Relaxed structures: MgAsP

Shear strain was applied to MgAsP between [001] and [010]. The strain is the decrease of the right angle between them, in hundredths of a radian. Indices refer to the conventional cell of the ordered crystal (C222). On the tetragonal axes of the simpler crystal in which P and As aren't told apart, [001] is of the type <001> and [010] is of the type <110>. Only the atoms relaxed in the strained cells.

MgAsP (C222), relaxed in HSE06 (VASP):
{"group": "C222", "cell": {"a": 11.021, "b": 11.023, "c": 4.484}, "sites": [["As", "8l", 0.1579, 0.4023, 0.3716], ["Mg", "2b", 0, 0.5, 0], ["Mg", "2d", 0, 0, 0.5], ["Mg", "4k", 0.25, 0.25, 0.7725], ["P", "8l", 0.1571, 0.0872, 0.1201]]}

MgAsP (C222), relaxed in PBEsol (VASP):
{"group": "C222", "cell": {"a": 10.945, "b": 10.954, "c": 4.485}, "sites": [["As", "8l", 0.1565, 0.4003, 0.372], ["Mg", "2b", 0, 0.5, 0], ["Mg", "2d", 0, 0, 0.5], ["Mg", "4k", 0.25, 0.25, 0.7748], ["P", "8l", 0.1552, 0.0883, 0.1201]]}

MgAsP (C222), relaxed in r2SCAN (VASP):
{"group": "C222", "cell": {"a": 11.034, "b": 11.035, "c": 4.489}, "sites": [["As", "8l", 0.1574, 0.4017, 0.3714], ["Mg", "2b", 0, 0.5, 0], ["Mg", "2d", 0, 0, 0.5], ["Mg", "4k", 0.25, 0.25, 0.7728], ["P", "8l", 0.1568, 0.0874, 0.1198]]}

MgAsP (C222), relaxed in r2SCAN+rVV10 (VASP):
{"group": "C222", "cell": {"a": 10.979, "b": 10.979, "c": 4.482}, "sites": [["As", "8l", 0.1567, 0.4011, 0.3716], ["Mg", "2b", 0, 0.5, 0], ["Mg", "2d", 0, 0, 0.5], ["Mg", "4k", 0.25, 0.25, 0.7728], ["P", "8l", 0.1562, 0.0879, 0.12]]}

MgAsP (C222), relaxed in vdW-DF-cx (SIESTA):
{"group": "C222", "cell": {"a": 11.05, "b": 11.059, "c": 4.555}, "sites": [["As", "8l", 0.1554, 0.3994, 0.3714], ["Mg", "2b", 0, 0.5, 0], ["Mg", "2d", 0, 0, 0.5], ["Mg", "4k", 0.25, 0.25, 0.7731], ["P", "8l", 0.1545, 0.0892, 0.1196]]}

MgAsP (C222), +0.75% shear strain between [001] and [010], relaxed in HSE06 (VASP):
{"group": "C2", "cell": {"a": 11.024, "b": 11.021, "c": 4.484, "beta": 90.43}, "sites": [["As", "4c", 0.0975, 0.6578, 0.3725], ["As", "4c", 0.0978, 0.3419, 0.6294], ["Mg", "2a", 0, 0.4996, 0], ["Mg", "2b", 0, 0.9997, 0.5], ["Mg", "4c", 0.25, 0.7509, 0.7726], ["P", "4c", 0.087, 0.157, 0.8808], ["P", "4c", 0.0873, 0.8428, 0.121]]}

MgAsP (C222), +0.75% shear strain between [001] and [010], relaxed in PBEsol (VASP):
{"group": "C2", "cell": {"a": 10.954, "b": 10.945, "c": 4.485, "beta": 90.43}, "sites": [["As", "4c", 0.0995, 0.6562, 0.3731], ["As", "4c", 0.0999, 0.3433, 0.6291], ["Mg", "2a", 0, 0.4995, 0], ["Mg", "2b", 0, 0.9997, 0.5], ["Mg", "4c", 0.25, 0.7512, 0.7748], ["P", "4c", 0.0882, 0.155, 0.881], ["P", "4c", 0.0885, 0.8446, 0.1212]]}

MgAsP (C222), +0.75% shear strain between [001] and [010], relaxed in r2SCAN (VASP):
{"group": "C2", "cell": {"a": 11.035, "b": 11.035, "c": 4.489, "beta": 90.43}, "sites": [["As", "4c", 0.0981, 0.6572, 0.3725], ["As", "4c", 0.0984, 0.3425, 0.6296], ["Mg", "2a", 0, 0.4996, 0], ["Mg", "2b", 0, 0.9997, 0.5], ["Mg", "4c", 0.25, 0.751, 0.7728], ["P", "4c", 0.0872, 0.1566, 0.8811], ["P", "4c", 0.0875, 0.8431, 0.1208]]}

MgAsP (C222), +1.5% shear strain between [001] and [010], relaxed in HSE06 (VASP):
{"group": "C2", "cell": {"a": 11.024, "b": 11.021, "c": 4.484, "beta": 90.86}, "sites": [["As", "4c", 0.0973, 0.6576, 0.3735], ["As", "4c", 0.098, 0.3418, 0.6304], ["Mg", "2a", 0, 0.4991, 0], ["Mg", "2b", 0, 0.9994, 0.5], ["Mg", "4c", 0.2499, 0.7519, 0.7726], ["P", "4c", 0.0869, 0.1568, 0.8818], ["P", "4c", 0.0874, 0.8426, 0.122]]}

MgAsP (C222), +1.5% shear strain between [001] and [010], relaxed in PBEsol (VASP):
{"group": "C2", "cell": {"a": 10.954, "b": 10.945, "c": 4.485, "beta": 90.86}, "sites": [["As", "4c", 0.0994, 0.656, 0.3742], ["As", "4c", 0.1, 0.3431, 0.6302], ["Mg", "2a", 0, 0.4991, 0], ["Mg", "2b", 0, 0.9994, 0.5], ["Mg", "4c", 0.2499, 0.7524, 0.7748], ["P", "4c", 0.0881, 0.1548, 0.8821], ["P", "4c", 0.0886, 0.8444, 0.1222]]}

MgAsP (C222), +1.5% shear strain between [001] and [010], relaxed in r2SCAN (VASP):
{"group": "C2", "cell": {"a": 11.035, "b": 11.035, "c": 4.489, "beta": 90.86}, "sites": [["As", "4c", 0.098, 0.657, 0.3735], ["As", "4c", 0.0986, 0.3423, 0.6307], ["Mg", "2a", 0, 0.4992, 0], ["Mg", "2b", 0, 0.9994, 0.5], ["Mg", "4c", 0.25, 0.752, 0.7728], ["P", "4c", 0.0871, 0.1565, 0.8821], ["P", "4c", 0.0876, 0.8429, 0.1218]]}

MgAsP (C222), +2.25% shear strain between [001] and [010], relaxed in HSE06 (VASP):
{"group": "C2", "cell": {"a": 11.024, "b": 11.021, "c": 4.484, "beta": 91.29}, "sites": [["As", "4c", 0.0972, 0.6574, 0.3745], ["As", "4c", 0.0982, 0.3416, 0.6314], ["Mg", "2a", 0, 0.4987, 0], ["Mg", "2b", 0, 0.9991, 0.5], ["Mg", "4c", 0.2499, 0.7528, 0.7726], ["P", "4c", 0.0867, 0.1567, 0.8827], ["P", "4c", 0.0876, 0.8425, 0.1229]]}

MgAsP (C222), +2.25% shear strain between [001] and [010], relaxed in PBEsol (VASP):
{"group": "C2", "cell": {"a": 10.955, "b": 10.945, "c": 4.485, "beta": 91.29}, "sites": [["As", "4c", 0.0993, 0.6558, 0.3753], ["As", "4c", 0.1002, 0.3429, 0.6313], ["Mg", "2a", 0, 0.4986, 0], ["Mg", "2b", 0, 0.9991, 0.5], ["Mg", "4c", 0.2499, 0.7537, 0.7748], ["P", "4c", 0.088, 0.1546, 0.8832], ["P", "4c", 0.0887, 0.8442, 0.1233]]}

MgAsP (C222), +2.25% shear strain between [001] and [010], relaxed in r2SCAN (VASP):
{"group": "C2", "cell": {"a": 11.035, "b": 11.035, "c": 4.489, "beta": 91.29}, "sites": [["As", "4c", 0.0978, 0.6569, 0.3745], ["As", "4c", 0.0987, 0.3421, 0.6317], ["Mg", "2a", 0, 0.4988, 0], ["Mg", "2b", 0, 0.9991, 0.5], ["Mg", "4c", 0.25, 0.753, 0.7728], ["P", "4c", 0.087, 0.1563, 0.883], ["P", "4c", 0.0878, 0.8428, 0.1228]]}

MgAsP (C222), +2.25% shear strain between [001] and [010], relaxed in r2SCAN+rVV10 (VASP):
{"group": "C2", "cell": {"a": 10.98, "b": 10.979, "c": 4.482, "beta": 91.29}, "sites": [["As", "4c", 0.0985, 0.6562, 0.3747], ["As", "4c", 0.0994, 0.3427, 0.6316], ["Mg", "2a", 0, 0.4988, 0], ["Mg", "2b", 0, 0.9991, 0.5], ["Mg", "4c", 0.25, 0.7532, 0.7729], ["P", "4c", 0.0876, 0.1557, 0.883], ["P", "4c", 0.0883, 0.8433, 0.1229]]}

MgAsP (C222), +2.25% shear strain between [001] and [010], relaxed in vdW-DF-cx (SIESTA):
{"group": "C2", "cell": {"a": 11.059, "b": 11.051, "c": 4.555, "beta": 91.29}, "sites": [["As", "4c", 0.1002, 0.6546, 0.375], ["As", "4c", 0.101, 0.3439, 0.6319], ["Mg", "2a", 0, 0.4987, 0], ["Mg", "2b", 0, 0.9993, 0.5], ["Mg", "4c", 0.2497, 0.7538, 0.7731], ["P", "4c", 0.089, 0.1538, 0.8839], ["P", "4c", 0.0895, 0.8449, 0.1231]]}
